Computed properties of TaMoInC (P-6m2)

TaMoInC was modelled from TaNbInC (P-6m2) by replacing Nb by Mo.

Structure relaxed by r2SCAN in our DFT code. Relaxed separately: the hybrid HSE06 (our DFT code) and PBEsol (our DFT code).

Computing times, on virtual CPUs of a shared AMD EPYC server
Method | k-points | One run
r2SCAN (our DFT code) | 14×14×3 | 80 s on 1 CPU
PBEsol (our DFT code) | 14×14×3 | 43 s on 1 CPU
MS0 (VASP) | 14×14×3 | not given
r2SCAN+SOC (our DFT code) | 14×14×3 | 2.4 min on 1 CPU
HSE03 (our DFT code) | 11×11×3 | 44 s on 6 CPUs
HSE06 (our DFT code) | 11×11×3 | 54 s on 6 CPUs
PBEsol+DMFT (w2dynamics) | 16×16×4 | not given
One run is the wall time to compute the 8-atom cell from scratch, at fixed geometry with those k-points, plus any analysis of its bands, orbitals and charges, which differs between methods. DMFT's k-points and times are for primitive cells, which can have fewer atoms, and one run covers its bands and all the iterations of its loop.

The formation energy's elemental references include diamond-cubic C. The resistivity is only the part that phonons cause in a perfect, ordered crystal, by the Boltzmann equation with harmonic phonons and no thermal expansion. In tests, half of 74 compounds measured 1.1 to 2 times r2SCAN's value, or 1.2 to 2.1 times PBEsol's, in part from their defects. A quarter measured more, carbides often several times as much, and a few about a third less than was computed. Spin-orbit coupling is left out, and can matter with Ta: in tests with Ta, W, Re, Ir and Pt, leaving it out put the resistivity 4 to 36% low. The mean over directions is the inverse of the mean conductivity, and is near a polycrystal's value. HSE06 tends to make a metal's bands too wide and its moments too large, so a GGA is often nearer to measurement.

The crystal is hexagonal (P-6m2). Its primitive cell in POSCAR format:
TaMoInC
1.0
3.1537 0 0
-1.5769 2.7312 0
0 0 14.0694
C Mo In Ta
2 2 2 2
Direct
0.6667 0.3333 0.2443
0.6667 0.3333 0.7557
0.3333 0.6667 0.1675
0.3333 0.6667 0.8325
0 0 0
0.3333 0.6667 0.5
0 0 0.3292
0 0 0.6708

At 0 K, r2SCAN finds no imaginary vibration in a supercell of 400 atoms.

Method | Formation energy (eV/atom) | Volume per atom (Å³) | Resistivity from phonons at 300 K (mean over directions), in μΩ cm | Bulk modulus (GPa)
r2SCAN | −0.268 | 15.15 | 39.2 | n/a
HSE06 | −0.269 | 15.03 | n/a | 181
PBEsol | −0.267 | 14.86 | 31.7 | 185

It has no band gap in r2SCAN, and the states at the Fermi level are mainly Mo d and Ta d. It has none in HSE03 or HSE06 either. Dynamical mean-field theory (PBEsol+DMFT in w2dynamics; U = 3.2 eV and J = 0.53 eV on Mo d) describes the paramagnet at 600 K. Such results depend on U and J. The paramagnet is a Fermi liquid. It has a mass enhancement of 1.1 and no large unscreened d moment.